Relaxed structures: LaYAl2O6

Biaxial strain was applied to LaYAl2O6 in the (001) plane. Positive strain is tensile. The atoms and the rest of the lattice relaxed, so that the only stress is the imposed one.

LaYAl2O6 (P4/mmm), unstable to distortion according to a learned potential, relaxed in PBE (GPAW):
{"group": "P4/mmm", "cell": {"a": 5.335, "c": 3.763}, "sites": [["Al", "2f", 0, 0.5, 0], ["La", "1b", 0, 0, 0.5], ["O", "2e", 0, 0.5, 0.5], ["O", "4j", 0.2549, 0.2549, 0], ["Y", "1d", 0.5, 0.5, 0.5]]}

LaYAl2O6 (P4/mmm), -1.5% biaxial strain in the (001) plane, relaxed in PBE (GPAW):
{"group": "P4/mmm", "cell": {"a": 5.256, "c": 3.803}, "sites": [["Al", "2f", 0, 0.5, 0], ["La", "1b", 0, 0, 0.5], ["O", "2e", 0, 0.5, 0.5], ["O", "4j", 0.2547, 0.2547, 0], ["Y", "1d", 0.5, 0.5, 0.5]]}

LaYAl2O6 (P4/mmm), +1.5% biaxial strain in the (001) plane, relaxed in PBE (GPAW):
{"group": "P4/mmm", "cell": {"a": 5.416, "c": 3.726}, "sites": [["Al", "2f", 0, 0.5, 0], ["La", "1b", 0, 0, 0.5], ["O", "2e", 0, 0.5, 0.5], ["O", "4j", 0.2551, 0.2551, 0], ["Y", "1d", 0.5, 0.5, 0.5]]}

LaYAl2O6 (P4/mmm), +3% biaxial strain in the (001) plane, relaxed in PBE (GPAW):
{"group": "P4/mmm", "cell": {"a": 5.496, "c": 3.691}, "sites": [["Al", "2f", 0, 0.5, 0], ["La", "1b", 0, 0, 0.5], ["O", "2e", 0, 0.5, 0.5], ["O", "4j", 0.2553, 0.2553, 0], ["Y", "1d", 0.5, 0.5, 0.5]]}

LaYAl2O6 (P4/mmm), +3% biaxial strain in the (001) plane, other dimensions held, relaxed in PBE (GPAW):
{"group": "P4/mmm", "cell": {"a": 5.496, "c": 3.763}, "sites": [["Al", "2f", 0, 0.5, 0], ["La", "1b", 0, 0, 0.5], ["O", "2e", 0, 0.5, 0.5], ["O", "4j", 0.2549, 0.2549, 0], ["Y", "1d", 0.5, 0.5, 0.5]]}
